Triclinic GaBiSSe3 from first principles

This crystal was derived from InAsSSe3 (P1) by replacing In by Ga, then replacing As by Bi.

How was it computed?
We optimised the atoms and lattice with plane-wave PBEsol in our DFT code. For comparison we relaxed it with r2SCAN (VASP) and LDA (VASP).

Computing times, on virtual CPUs of a shared AMD EPYC server
Method | k-points | One run
PBEsol (our DFT code) | 5×5×5 | 62 s on 1 CPU
LDA (VASP) | 5×5×5 | not given
r2SCAN (VASP) | 5×5×5 | not given
One run is the wall time to compute the 6-atom cell from scratch, at fixed geometry with those k-points, plus any analysis of its bands, orbitals and charges, which differs between methods.

An atom moved by 0.9 Å as the cell relaxed, so its bonds may not be those that it was built with. The cell's proportions changed by 59% as it relaxed. Spin-orbit coupling is left out of the properties listed below, though the crystal holds Bi. The formation energy's elemental references include the S8 molecule.

Where are the atoms?
Triclinic, P1 (No. 1), with a = 5.002 Å, b = 5.862 Å, c = 6.699 Å, α = 67.7°, β = 83.4°, γ = 78.7°
S (0.114, 0.938, 0.334)
Bi (0.317, 0.333, 0.255)
Se (0.864, 0.605, 0.045), (0.589, 0.321, 0.849), (0.364, 0.060, 0.747)
Ga (0.978, 0.997, 0.009)

What is known of its stability?
At 0 K, PBEsol finds almost no stiffness against one strain, though r2SCAN finds no imaginary vibration at the zone centre.

What does the calculation predict?
Band gap (eV): PBEsol gives 1.10, r2SCAN gives 1.51, LDA gives 0.97
Formation energy (eV/atom): PBEsol gives −0.321, r2SCAN gives −0.415, LDA gives −0.309
Volume per atom (Å³): PBEsol gives 29.67, r2SCAN gives 31.40, LDA gives 28.30
Harmonic-mean electron mass (m_e): PBEsol gives 0.333, r2SCAN gives 0.376

In PBEsol the gap is indirect; the valence edge is mainly Se p; the conduction edge is mainly Se p and Bi p. Local-orbital LDA in the program SIESTA has no result, as it relaxes the crystal to another structure. Local-orbital LDA in the program CP2K has no result, as it relaxes the crystal to another structure.